Relaxed structures: Hf2Ti2VN5

Hydrostatic pressure was applied to Hf2Ti2VN5. The atoms and the lattice relaxed at each pressure.

Hf2Ti2VN5 (I4/mmm), at 4 GPa, relaxed in PBEsol (VASP):
{"group": "I4/mmm", "cell": {"a": 3.049, "c": 21.431}, "sites": [["Hf", "4e", 0, 0, 0.1951], ["N", "2b", 0, 0, 0.5], ["N", "4e", 0, 0, 0.0951], ["N", "4e", 0, 0, 0.3026], ["Ti", "4e", 0, 0, 0.4074], ["V", "2a", 0, 0, 0]]}

Hf2Ti2VN5 (I4/mmm), at 8 GPa, relaxed in PBEsol (VASP):
{"group": "I4/mmm", "cell": {"a": 3.036, "c": 21.335}, "sites": [["Hf", "4e", 0, 0, 0.1953], ["N", "2b", 0, 0, 0.5], ["N", "4e", 0, 0, 0.0951], ["N", "4e", 0, 0, 0.3027], ["Ti", "4e", 0, 0, 0.4072], ["V", "2a", 0, 0, 0]]}

Hf2Ti2VN5 (I4/mmm), at 16 GPa, relaxed in PBEsol (VASP):
{"group": "I4/mmm", "cell": {"a": 3.013, "c": 21.159}, "sites": [["Hf", "4e", 0, 0, 0.1955], ["N", "2b", 0, 0, 0.5], ["N", "4e", 0, 0, 0.0951], ["N", "4e", 0, 0, 0.3028], ["Ti", "4e", 0, 0, 0.4068], ["V", "2a", 0, 0, 0]]}
